Relaxed structures: TlNiF3

In TlNiF3, every Tl atom was replaced by Ag or In. Each began in the structure of TlNiF3, and the atoms and the lattice relaxed within its symmetry.

TlNiF3 (Pm-3m), spin-polarized, relaxed in PBEsol+U (our DFT code):
{"group": "Pm-3m", "cell": {"a": 4.078}, "sites": [["F", "3c", 0, 0.5, 0.5], ["Ni", "1b", 0.5, 0.5, 0.5], ["Tl", "1a", 0, 0, 0]]}

AgNiF3 (Pm-3m), spin-polarized, unstable to distortion according to a learned potential, relaxed in HSE06 (our DFT code):
{"group": "Pm-3m", "cell": {"a": 3.98}, "sites": [["Ag", "1a", 0, 0, 0], ["F", "3c", 0, 0.5, 0.5], ["Ni", "1b", 0.5, 0.5, 0.5]]}

AgNiF3 (Pm-3m), spin-polarized, unstable to distortion according to a learned potential, relaxed in PBEsol (VASP):
{"group": "Pm-3m", "cell": {"a": 3.914}, "sites": [["Ag", "1a", 0, 0, 0], ["F", "3c", 0, 0.5, 0.5], ["Ni", "1b", 0.5, 0.5, 0.5]]}

AgNiF3 (Pm-3m), spin-polarized, unstable to distortion according to a learned potential, relaxed in r2SCAN (our DFT code):
{"group": "Pm-3m", "cell": {"a": 3.937}, "sites": [["Ag", "1a", 0, 0, 0], ["F", "3c", 0, 0.5, 0.5], ["Ni", "1b", 0.5, 0.5, 0.5]]}

AgNiF3 (Pm-3m), spin-polarized, unstable to distortion according to a learned potential, relaxed in PBEsol+U (our DFT code):
{"group": "Pm-3m", "cell": {"a": 3.946}, "sites": [["Ag", "1a", 0, 0, 0], ["F", "3c", 0, 0.5, 0.5], ["Ni", "1b", 0.5, 0.5, 0.5]]}

InNiF3 (Pm-3m), spin-polarized, relaxed in PBEsol (VASP):
{"group": "Pm-3m", "cell": {"a": 4.039}, "sites": [["F", "3c", 0, 0.5, 0.5], ["In", "1a", 0, 0, 0], ["Ni", "1b", 0.5, 0.5, 0.5]]}

InNiF3 (Pm-3m), spin-polarized, relaxed in r2SCAN (our DFT code):
{"group": "Pm-3m", "cell": {"a": 4.072}, "sites": [["F", "3c", 0, 0.5, 0.5], ["In", "1a", 0, 0, 0], ["Ni", "1b", 0.5, 0.5, 0.5]]}

InNiF3 (Pm-3m), spin-polarized, relaxed in PBEsol+U (our DFT code):
{"group": "Pm-3m", "cell": {"a": 4.07}, "sites": [["F", "3c", 0, 0.5, 0.5], ["In", "1a", 0, 0, 0], ["Ni", "1b", 0.5, 0.5, 0.5]]}
